Trigonal HfZrV2N4 from first principles

The starting structure is that of HfN (Fm-3m), with 1/2 of the Hf replaced by V and 1/4 of the Hf replaced by Zr in one ordered arrangement.

Method
r2SCAN: meta-GGA DFT (VASP), gave the structure
PBEsol: plane-wave DFT (VASP), relaxed for itself
PET-OMat-S: machine-learned potential, relaxed for itself
N12: plane-wave DFT (VASP), at the r2SCAN geometry

Computing times, on virtual CPUs of a shared Intel Xeon server
Method | k-points | One run
r2SCAN (VASP) | 12×12×12 | 5 min on 6 CPUs
PBEsol (VASP) | 12×12×12 | 3 min on 4 CPUs
N12 (VASP) | 12×12×12 | 4.8 min on 2 CPUs
PET-OMat-S | n/a | under 1 s on 1 CPU
One run is the wall time to compute the 8-atom cell from scratch, at fixed geometry with those k-points, plus any analysis of its bands, orbitals and charges, which differs between methods.

N12 is a nonseparable gradient functional of the Minnesota family, fitted to molecules and solids. The density of states is a broadened average over interpolated bands, and can be 20% or more from the value at the Fermi level itself.

Structure
The crystal is trigonal (R3m). Its primitive cell in JSON:
{"lattice_angstrom": [[1.5585, 2.6993, 0.0], [-1.5585, 2.6993, 0.0], [0.0, -1.7996, 9.8037]], "species": ["N", "N", "N", "N", "V", "V", "Zr", "Hf"], "fractional": [[0.6226, 0.6226, 0.8679], [0.8698, 0.8698, 0.6094], [0.126, 0.126, 0.3779], [0.3829, 0.3829, 0.1487], [0.4912, 0.4912, 0.4735], [0.7582, 0.7582, 0.2746], [0.0034, 0.0034, 0.0102], [0.246, 0.246, 0.738]]}

Properties
Property | r2SCAN | PBEsol | PET-OMat-S | N12
Formation energy (eV/atom) | −1.519 | −1.512 | −1.376 | n/a
Volume per atom (Å³) | 10.31 | 10.01 | 10.39 | n/a
Bulk modulus (GPa) | n/a | n/a | 239 | n/a
Density of states at E_F (states/eV per atom) | 0.57 | 0.62 | n/a | 0.65

It has no band gap in r2SCAN, and the states at the Fermi level are mainly V d. The hybrid HSE06 in the program VASP has no result, as it failed a test of convergence.

Stability
At 0 K, PET-OMat-S finds no imaginary vibration in a supercell of 32 atoms.